Computed properties of Mg2LaTaO6 (C2/m)

Mg2LaTaO6 was modelled from Ba2LaTaO6 (C2/m) by replacing Ba by Mg.

We optimised the atoms and lattice with plane-wave PBEsol in VASP, keeping the symmetry. We then ran the hybrid HSE06@PBE (GPAW) on the result. For comparison we relaxed it with the machine-learned potential SevenNet-l3i5+D3(BJ).

Computing times, on virtual CPUs of a shared server
Method | k-points | One run
PBEsol (VASP) | 6×6×5 | not given
HSE06@PBE (GPAW) | 3×3×3 | 5.5 min on 4 CPUs
SevenNet-l3i5+D3(BJ) | n/a | under 1 s on 1 CPU
One run is the wall time to compute the 10-atom cell from scratch, at fixed geometry with those k-points, plus any analysis of its bands, orbitals and charges, which differs between methods.

An atom moved by 1.4 Å as the cell relaxed, so its bonds may not be those that it was built with. The cell's proportions changed by 33% as it relaxed. A machine-learned potential finds that this structure, once disturbed, distorts and gains at least 55 meV per atom.

The crystal is monoclinic (C2/m). Its primitive cell in extended XYZ format, in Å:
10
Lattice="3.3261 -5.0052 0.6922 5.9972 -0.3855 0.6922 -2.5649 1.483 4.2659" pbc="T T T"
O 2.789 -0.048 3.005
O 5.326 -1.514 2.645
O 3.969 -3.86 2.645
O 1.433 -2.394 3.005
O 3.187 -1.843 0.873
O 3.572 -2.065 4.778
Mg 0.76 -0.439 3.209
Mg 5.999 -3.469 2.441
La 0 0 0
Ta 3.379 -1.954 2.825

Property | Method and value
Band gap (eV) | PBEsol gives 3.10, HSE06@PBE gives 4.76
Formation energy (eV/atom) | PBEsol gives −2.919, SevenNet-l3i5+D3(BJ) gives −2.892
Volume per atom (Å³) | PBEsol gives 13.35, SevenNet-l3i5+D3(BJ) gives 13.42
Bulk modulus (GPa) | SevenNet-l3i5+D3(BJ) gives 125

In PBEsol the gap is indirect; the valence edge is mainly O p; the conduction edge is mainly Ta d and La d.

At 0 K, SevenNet-l3i5+D3(BJ) finds it unstable, with imaginary vibration at the zone centre (down to 112i cm⁻¹).